Relaxed structures: NaCoO2

Films of NaCoO2 with (010) faces were cut to different thicknesses. Each has the bulk's composition, and bare surfaces. Indices refer to the conventional cell of the ordered crystal (Pmmn). The in-plane lattice was held at the bulk's, and all atoms relaxed.

The (010) surface of NaCoO2 (Pmmn), 4.3 Å film, spin-polarized, relaxed in PBEsol (VASP):
8
Lattice="6.2773 0 0 0 2.8292 0 0 0 15.1566" pbc="T T F"
Na 3.867 0 6.314
O 1.962 1.415 6.495
O 5.781 1.415 6.454
Co 0.754 0 6.635
Co 5.524 1.415 8.522
O 0.496 0 8.702
O 4.315 0 8.662
Na 2.41 1.415 8.842

The (010) surface of NaCoO2 (Pmmn), 6.5 Å film, spin-polarized, relaxed in PBEsol (VASP):
12
Lattice="6.2773 0 0 0 2.8292 0 0 0 17.3132" pbc="T T F"
Na 3.924 0 6.253
O 1.962 1.415 6.351
O 5.807 1.415 6.382
Co 0.761 0 6.463
O 0.457 0 8.657
O 4.268 0 8.657
Na 2.362 1.415 8.657
Co 5.481 1.415 8.657
Co 0.761 0 10.85
O 5.807 1.415 10.932
O 1.962 1.415 10.962
Na 3.924 0 11.06

The (010) surface of NaCoO2 (Pmmn), 8.6 Å film, spin-polarized, relaxed in PBEsol (VASP):
16
Lattice="6.2773 0 0 0 2.8292 0 0 0 19.4698" pbc="T T F"
Na 3.959 0 6.326
O 1.993 1.415 6.353
Co 0.835 0 6.621
O 5.846 1.415 6.764
O 4.326 0 8.595
Na 2.447 1.415 8.644
Co 5.566 1.415 8.67
O 0.568 0 8.842
O 5.709 1.415 10.628
Co 0.711 0 10.8
Na 3.83 0 10.825
O 1.952 1.415 10.874
O 0.431 0 12.706
Co 5.442 1.415 12.848
O 4.285 0 13.117
Na 2.318 1.415 13.144
